Rh4CuZnGa2 (P4/mmm)

The starting structure is a calculated one from the Open Quantum Materials Database.

How was it computed?
VASP relaxed the cell in r2SCAN, with PBE PAW potentials (Cu, Zn, Ga_d, Rh_pv), a 500 eV cutoff, Gaussian smearing of 0.1 eV. That geometry also served for the hybrid HSE06 (VASP). A copy was also relaxed with PBEsol (GPAW) and the machine-learned potential PET-MAD-S 1.6.

Computing times, on virtual CPUs of a shared Intel Xeon server
Method | k-points | One run
r2SCAN (VASP) | 9×9×6 | not given
r2SCAN (GPAW) | 9×9×6 | 1.8 min on 8 CPUs
PBEsol (GPAW) | 9×9×6 | 2.6 min on 2 CPUs
MS2 (GPAW) | 9×9×6 | 2.9 min on 4 CPUs
rMS-RPBEl (VASP) | 9×9×6 | not given
HSE06 (VASP) | 8×8×6 | not given
PET-MAD-S 1.6 | n/a | under 1 s on 1 CPU
One run is the wall time to compute the 8-atom cell from scratch, at fixed geometry with those k-points, plus any analysis of its bands, orbitals and charges, which differs between methods. HSE06 (VASP) takes its exact exchange from every second k-point along each axis.

HSE06 tends to make a metal's bands too wide and its moments too large, so a GGA is often nearer to measurement. The density of states is a broadened average over interpolated bands, and can be 20% or more from the value at the Fermi level itself.

Where are the atoms?
The crystal is tetragonal, P4/mmm (No. 123), with a = 4.219 Å, c = 5.958 Å. Its sites are Cu 1a (0, 0, 0); Zn 1d (1/2, 1/2, 1/2); Ga 1b (0, 0, 1/2), 1c (1/2, 1/2, 0); Rh 4i (0, 1/2, 0.249).

What does the calculation predict?
Property | r2SCAN | HSE06 | PBEsol | PET-MAD-S 1.6
Formation energy (eV/atom) | −0.539 | n/a | −0.507 | −0.566
Volume per atom (Å³) | 13.25 | n/a | 13.18 | 13.24
Bulk modulus (GPa) | n/a | n/a | n/a | 188
Density of states at E_F (states/eV per atom) | 0.55 | 0.27 | 0.64 | n/a

It has no band gap in r2SCAN, and the states at the Fermi level are mainly Rh d. It has none in HSE06 either.

What is known of its stability?
At 0 K, PET-MAD-S 1.6 finds no imaginary vibration in a supercell of 64 atoms.